Relaxed structures: TiGe2O6

Films of TiGe2O6 with (001) faces were cut to different thicknesses. Each has the bulk's composition, and bare surfaces. Indices refer to the conventional cell of the ordered crystal (C2/c). The in-plane lattice was held at the bulk's, and all atoms relaxed.

TiGe2O6 (C2/c), relaxed in PBEsol (GPAW):
{"group": "C2/c", "cell": {"a": 10.053, "b": 8.901, "c": 5.568, "beta": 109.73}, "sites": [["Ge", "8f", 0.2071, 0.4142, 0.7613], ["O", "8f", 0.1049, 0.0673, 0.1246], ["O", "8f", 0.1338, 0.469, 0.4395], ["O", "8f", 0.1433, 0.2284, 0.7535], ["Ti", "4e", 0, 0.1015, 0.75]]}

The (001) surface of TiGe2O6 (C2/c), 5.2 Å film, relaxed in PBEsol (GPAW):
18
Lattice="6.7136 -0.0001 0 -0.8123 6.6643 0 0 0 17.6061" pbc="T T F"
O 0.441 5.32 6.309
O 0.279 2.063 6.609
O 2.774 3.435 6.551
Ge 0.996 3.705 6.885
Ti 0.96 0.351 7.181
O 2.56 0.982 7.526
Ge 3.434 2.534 7.978
O 0.895 3.861 8.668
O 4.756 1.579 8.757
O -0.262 6.331 8.849
O 3.599 4.049 8.938
Ge 1.06 5.376 9.629
O 2.746 0.263 10.08
Ti 4.346 0.895 10.425
Ge 3.499 4.205 10.721
O 4.216 5.847 10.997
O 1.72 4.475 11.055
O 4.053 2.591 11.297

The (001) surface of TiGe2O6 (C2/c), 7.9 Å film, relaxed in PBEsol (GPAW):
27
Lattice="6.7136 -0.0001 0 -0.8123 6.6643 0 0 0 20.2265" pbc="T T F"
O 1.922 4.681 6.009
O -0.692 5.959 6.775
Ge 0.512 4.532 6.913
O -0.133 2.787 6.969
O 2.048 0.997 7.274
Ti 0.16 1.017 7.371
O 5.004 0.904 8.202
Ge 3.341 1.539 8.245
O 3.405 3.226 8.741
O 0.814 4.653 8.775
O 0.34 0.572 9.394
O 3.195 0.441 9.795
Ge 0.874 6.062 9.771
Ti 5.251 0.475 10.113
O 4.655 5.094 10.431
Ge 3.801 3.47 10.455
O 5.129 2.276 10.832
O 2.41 3.24 11.452
O 0.68 5.639 11.485
O 5.707 0.281 12.024
Ge 5.727 5.372 11.981
Ti 5.593 2.151 12.856
O 5.345 4.023 12.953
O 0.672 2.074 13.257
Ge 2.326 2.925 13.314
O 3.888 1.903 13.451
O 2.304 4.343 14.218

The (001) surface of TiGe2O6 (C2/c), 10.5 Å film, relaxed in PBEsol (GPAW):
36
Lattice="6.7136 -0.0001 0 -0.8123 6.6643 0 0 0 22.847" pbc="T T F"
O 0.165 2.619 6.412
O 0.328 5.856 6.519
O 2.675 3.836 6.618
Ge 0.904 4.173 6.97
Ti 0.558 0.926 7.208
O 4.741 1.364 7.739
Ge 3.461 2.64 7.746
O 2.024 1.555 7.92
O 0.504 4.17 8.732
O 0.052 0.129 8.898
O 3.895 3.852 8.963
O 2.27 6.273 9.231
Ti 4.717 0.321 9.451
Ge 0.618 5.743 9.557
O 4.451 1.722 10.438
Ge 4.144 3.553 10.71
O 4.41 5.513 10.799
O 0.522 5.689 11.308
O 2.565 3.467 11.539
O 5.391 3.643 12.048
Ge 5.657 5.603 12.137
O 6.162 0.769 12.409
Ge 2.469 3.413 13.29
Ti 5.896 2.171 13.396
O 0.817 2.884 13.616
O 3.847 2.363 13.949
O 5.905 5.304 13.884
O 2.584 4.986 14.115
O 1.876 0.937 14.927
O 5.872 1.127 15.108
Ge -0.374 6.517 15.101
Ti 3.341 1.566 15.639
Ge 2.183 4.983 15.876
O 0.412 5.32 16.229
O 2.759 3.3 16.328
O 2.922 6.537 16.435
